Relaxed structures: Ti3C2

In Ti3C2, every Ti atom was replaced by Zr, Nb or Mo. Each began in the structure of Ti3C2, and the atoms and the lattice relaxed within its symmetry.

Ti3C2 (P63/mmc), unstable to distortion according to a learned potential, relaxed in r2SCAN (VASP):
{"group": "P6_3/mmc", "cell": {"a": 3.067, "c": 15.13}, "sites": [["C", "4f", "1/3", "2/3", 0.0858], ["Ti", "2a", 0, 0, 0], ["Ti", "4f", "1/3", "2/3", 0.656]]}

Zr3C2 (P63/mmc), unstable to distortion according to a learned potential, relaxed in r2SCAN (VASP):
{"group": "P6_3/mmc", "cell": {"a": 3.326, "c": 16.589}, "sites": [["C", "4f", "1/3", "2/3", 0.0855], ["Zr", "2a", 0, 0, 0], ["Zr", "4f", "1/3", "2/3", 0.6558]]}

Nb3C2 (P63/mmc), unstable to distortion according to a learned potential, relaxed in r2SCAN (VASP):
{"group": "P6_3/mmc", "cell": {"a": 3.174, "c": 15.394}, "sites": [["C", "4f", "1/3", "2/3", 0.087], ["Nb", "2a", 0, 0, 0], ["Nb", "4f", "1/3", "2/3", 0.6603]]}

Mo3C2 (P63/mmc), unstable to distortion according to a learned potential, relaxed in r2SCAN (VASP):
{"group": "P6_3/mmc", "cell": {"a": 3.095, "c": 14.685}, "sites": [["C", "4f", "1/3", "2/3", 0.0902], ["Mo", "2a", 0, 0, 0], ["Mo", "4f", "1/3", "2/3", 0.6617]]}

Mo3C2 (P63/mmc), unstable to distortion according to a learned potential, relaxed in PBEsol (GPAW):
{"group": "P6_3/mmc", "cell": {"a": 3.065, "c": 14.616}, "sites": [["C", "4f", "1/3", "2/3", 0.0896], ["Mo", "2a", 0, 0, 0], ["Mo", "4f", "1/3", "2/3", 0.6619]]}

Mo3C2 (P63/mmc), held on the lattice of Ti3C2, relaxed in r2SCAN (VASP):
{"group": "P6_3/mmc", "cell": {"a": 3.067, "c": 15.131}, "sites": [["C", "4f", "1/3", "2/3", 0.0892], ["Mo", "2a", 0, 0, 0], ["Mo", "4f", "1/3", "2/3", 0.6616]]}

Mo3C2 (P63/mmc), held on the lattice of Ti3C2, relaxed in PBEsol (GPAW):
{"group": "P6_3/mmc", "cell": {"a": 3.044, "c": 14.978}, "sites": [["C", "4f", "1/3", "2/3", 0.0888], ["Mo", "2a", 0, 0, 0], ["Mo", "4f", "1/3", "2/3", 0.6618]]}
